GdMn4In8 (I4/mmm)

The starting structure is that of TmMn4Al8 (I4/mmm), with Tm replaced by Gd, and Al replaced by In.

VASP relaxed the atoms and the lattice in PBE+U, with PBE PAW potentials (Mn_pv, In_d, Gd), a 520 eV cutoff, Gaussian smearing of 0.1 eV, U = 6 eV on Gd f and 6×6×6 k-points along the computed cell's own vectors. The spins are collinear and spin–orbit coupling is left out, so no moment has an orbital part. An atom's moment is the part within a sphere round it, so the atoms' moments needn't add up to the cell's. In a test, such moments on V to Ni lay typically 0.2 to 0.4 μB from measured ordered moments. In a test, a search of spin orders like the one below ended with antiparallel spins for three in four known antiferromagnets, and with parallel ones for seven in eight ferromagnets.

Computing times, on virtual CPUs of a shared Intel Xeon server
Method | k-points | Work | Runs | Total CPU time
PBE+U (VASP) | 6×6×6 | 1 cell of 13 atoms, relaxed | 7 | 10 h
A total includes any relaxation, mostly from another method's geometry, and further runs for band edges, spin states, other properties or references, whose cells and meshes can differ.

The PBE+U formation energy is against the pure elements, each relaxed by the same method, and has no fitted corrections. In a test on known compounds, such values lay typically 0.05 eV per atom from measured enthalpies, and over 0.18 in one case of ten.

The crystal is tetragonal, I4/mmm (No. 139), with a = 9.739 Å, c = 5.721 Å. These and the sites are of the conventional cell, and the computed one has 13 atoms.

Element | Site | Position | Spin moment in PBE+U (μB)
Mn | 8f | 1/4, 1/4, 1/4 | 3.20
In | 8i | 0, 0.3312, 0 | −0.06
In | 8j | 0, 0.2224, 1/2 | −0.08
Gd | 2a | 0, 0, 0 | −7.02

Property | Method and value
Net spin moment of the 13-atom cell | PBE+U gives 5.11 μB
Formation energy | PBE+U gives 0.030 eV/atom
Volume | PBE+U gives 20.87 Å³ per atom

In PBE+U the state given has antiparallel spins that don't cancel, and no gap or one of under 0.1 eV. Its spins started with sizes of 4 μB on Mn and 7 μB on Gd. The crystal was first relaxed from a start with the spin of Gd opposed to those of the 3d metals, and two other patterns of signs were then tried at that geometry. The first state is the one given. The nearest other had antiparallel spins that cancel, and lay 13 meV per atom of Gd or Mn above it. An order that wasn't tried may lie lower. The relaxation kept the symmetry of the atoms and their starting spins. Any distortions of under 0.02 Å were then averaged out.

As the formation energy is positive, the crystal is unstable against its elements in this method.